Relaxed structures: SiO2

In SiO2, every O atom was replaced by S or Se. Each began in the structure of SiO2, and the atoms and the lattice relaxed within its symmetry.

SiS2 (P6222), unstable to distortion according to a learned potential, relaxed in PBEsol (Quantum ESPRESSO):
{"group": "P6_222", "cell": {"a": 6.263, "c": 6.899}, "sites": [["S", "6j", 0.1665, 0.333, 0.5], ["Si", "3c", 0, 0.5, "2/3"]]}

SiS2 (P6222), unstable to distortion according to a learned potential, relaxed in PBE (VASP):
{"group": "P6_222", "cell": {"a": 6.36, "c": 6.904}, "sites": [["S", "6j", 0.1691, 0.3381, 0.5], ["Si", "3c", 0, 0.5, "2/3"]]}

SiSe2 (P6222), unstable to distortion according to a learned potential, relaxed in PBEsol (Quantum ESPRESSO):
{"group": "P6_222", "cell": {"a": 6.68, "c": 7.291}, "sites": [["Se", "6j", 0.1619, 0.3237, 0.5], ["Si", "3c", 0, 0.5, "2/3"]]}

SiSe2 (P6222), unstable to distortion according to a learned potential, relaxed in PBE (VASP):
{"group": "P6_222", "cell": {"a": 6.818, "c": 7.302}, "sites": [["Se", "6j", 0.1645, 0.329, 0.5], ["Si", "3c", 0, 0.5, "2/3"]]}
